Relaxed structures: Hf3Ti2S5Se5

In Hf3Ti2S5Se5, a fraction x of the Hf atoms was replaced by Mo. Every composition used one cell of 15 atoms with 3 of these sites, and the atoms and the lattice relaxed.

Hf3Ti2S5Se5 (Cm), relaxed in r2SCAN+rVV10:
{"group": "Cm", "cell": {"a": 13.727, "b": 3.616, "c": 13.815, "beta": 91.75}, "sites": [["Hf", "2a", 0.0005, 0, 0.9957], ["Hf", "2a", 0.1031, 0.5, 0.7904], ["Hf", "2a", 0.3987, 0, 0.2083], ["S", "2a", 0.08, 0.5, 0.6107], ["S", "2a", 0.2308, 0, 0.7728], ["S", "2a", 0.3225, 0.5, 0.5811], ["S", "2a", 0.4191, 0, 0.3907], ["S", "2a", 0.4752, 0.5, 0.8131], ["Se", "2a", 0.0367, 0, 0.1889], ["Se", "2a", 0.14, 0.5, 0.9825], ["Se", "2a", 0.1666, 0, 0.4187], ["Se", "2a", 0.2603, 0.5, 0.2247], ["Se", "2a", 0.3623, 0, 0.0154], ["Ti", "2a", 0.2023, 0, 0.598], ["Ti", "2a", 0.3019, 0.5, 0.409]]}

Hf2MoTi2S5Se5 (Cm), spin-polarized, unstable to distortion according to a learned potential, relaxed in rVV10:
{"group": "Cm", "cell": {"a": 13.614, "b": 3.571, "c": 13.784, "beta": 91.59}, "sites": [["Hf", "2a", 0.093, 0.5, 0.7936], ["Hf", "2a", 0.4035, 0, 0.2039], ["Mo", "2a", 0.002, 0, 0.9974], ["S", "2a", 0.0747, 0.5, 0.6099], ["S", "2a", 0.2278, 0, 0.7761], ["S", "2a", 0.3256, 0.5, 0.5841], ["S", "2a", 0.4257, 0, 0.3889], ["S", "2a", 0.4638, 0.5, 0.8166], ["Se", "2a", 0.0465, 0, 0.184], ["Se", "2a", 0.1421, 0.5, 0.9844], ["Se", "2a", 0.1659, 0, 0.4168], ["Se", "2a", 0.261, 0.5, 0.2205], ["Se", "2a", 0.3625, 0, 0.0097], ["Ti", "2a", 0.2002, 0, 0.6022], ["Ti", "2a", 0.3056, 0.5, 0.4119]]}

HfMo2Ti2S5Se5 (Cm), spin-polarized, unstable to distortion according to a learned potential, relaxed in rVV10:
{"group": "Cm", "cell": {"a": 13.645, "b": 3.468, "c": 13.518, "beta": 90.32}, "sites": [["Hf", "2a", 0.0001, 0, 0.984], ["Mo", "2a", 0.1087, 0.5, 0.7843], ["Mo", "2a", 0.3966, 0, 0.2193], ["S", "2a", 0.072, 0.5, 0.6105], ["S", "2a", 0.237, 0, 0.7812], ["S", "2a", 0.3275, 0.5, 0.5859], ["S", "2a", 0.4263, 0, 0.3922], ["S", "2a", 0.4768, 0.5, 0.8013], ["Se", "2a", 0.0337, 0, 0.1892], ["Se", "2a", 0.1462, 0.5, 0.9794], ["Se", "2a", 0.1606, 0, 0.4161], ["Se", "2a", 0.258, 0.5, 0.219], ["Se", "2a", 0.3581, 0, 0.0174], ["Ti", "2a", 0.1985, 0, 0.6078], ["Ti", "2a", 0.2999, 0.5, 0.4125]]}

Mo3Ti2S5Se5 (Cm), unstable to distortion according to a learned potential, relaxed in rVV10:
{"group": "Cm", "cell": {"a": 13.818, "b": 3.378, "c": 13.339, "beta": 92.8}, "sites": [["Mo", "2a", 0.0031, 0, 0.0059], ["Mo", "2a", 0.0883, 0.5, 0.1806], ["Mo", "2a", 0.4138, 0, 0.8266], ["S", "2a", 0.0685, 0.5, 0.3737], ["S", "2a", 0.2211, 0, 0.2136], ["S", "2a", 0.3214, 0.5, 0.415], ["S", "2a", 0.4271, 0, 0.6292], ["S", "2a", 0.4616, 0.5, 0.1846], ["Se", "2a", 0.0506, 0, 0.8159], ["Se", "2a", 0.1473, 0.5, 0.0088], ["Se", "2a", 0.1651, 0, 0.5829], ["Se", "2a", 0.2739, 0.5, 0.7859], ["Se", "2a", 0.3582, 0, 0.9993], ["Ti", "2a", 0.1916, 0, 0.3862], ["Ti", "2a", 0.3084, 0.5, 0.5917]]}
